Magnetic moments of Nd3Fe2CoAl6 (R-3m)

The starting structure is that of Gd3Ag2Al7 (R-3m), with Gd replaced by Nd, the Al on one of its sites replaced by Co, and Ag replaced by Fe.

VASP relaxed the atoms and the lattice in PBE, with PBE PAW potentials (Al, Fe_pv, Co, Nd_3), a 520 eV cutoff, Gaussian smearing of 0.1 eV and 6×6×6 k-points along the computed cell's own vectors. The spins are collinear and spin–orbit coupling is left out, so no moment has an orbital part. An atom's moment is the part within a sphere round it, so the atoms' moments needn't add up to the cell's. In a test, such moments on V to Ni lay typically 0.2 to 0.4 μB from measured ordered moments. In a test, a search of spin orders like the one below ended with antiparallel spins for three in four known antiferromagnets, and with parallel ones for seven in eight ferromagnets.

Computing times, on virtual CPUs of a shared server
Method | k-points | Work | Runs | Total CPU time
PBE (VASP) | 6×6×6 | 1 cell of 12 atoms, relaxed | 7 | 14 h
A total includes any relaxation, mostly from another method's geometry, and further runs for band edges, spin states, other properties or references, whose cells and meshes can differ.

The 4f electrons of Nd are frozen in the core, as in Nd³⁺, so no computed moment includes theirs. By Hund's rules the free ion has 3.27 μB, from spin and orbit together, and a crystal's field can lower that. The PBE formation energy is against the pure elements, each relaxed by the same method, and has no fitted corrections. In a test on known compounds, such values lay typically 0.05 eV per atom from measured enthalpies, and over 0.18 in one case of ten. It doesn't show whether the crystal is stable against other compounds.

The crystal is trigonal, R-3m (No. 166, hexagonal axes), with a = 5.532 Å, c = 25.248 Å. These and the sites are of the conventional cell, and the computed one has 12 atoms.

Element | Site | Position | Spin moment in PBE, without the 4f electrons of Nd (μB)
Al | 18h | 0.0084, 0.5042, 0.0787 | −0.01
Fe | 6c | 0, 0, 0.3322 | 2.14
Co | 3b | 0, 0, 1/2 | 0.62
Nd | 6c | 0, 0, 0.1452 | 0.10
Nd | 3a | 0, 0, 0 | −0.08

Property | Method and value
Net spin moment of the 12-atom cell, without the 4f electrons of Nd | PBE gives 4.99 μB
Formation energy | PBE gives −0.344 eV/atom
Volume | PBE gives 18.59 Å³ per atom

In PBE the state given has parallel spins, and no gap or one of under 0.1 eV. Its spins started with sizes of 3 μB on Fe and 2.5 μB on Co. The crystal was first relaxed from a start with parallel spins, and two other patterns of signs were then tried at that geometry. The first state is the one given. The nearest other had antiparallel spins that cancel, and lay within 1 meV per atom of Co or Fe of it, above or below. So small a difference leaves the true order open. The relaxation kept the symmetry of the atoms and their starting spins. Any distortions of under 0.02 Å were then averaged out.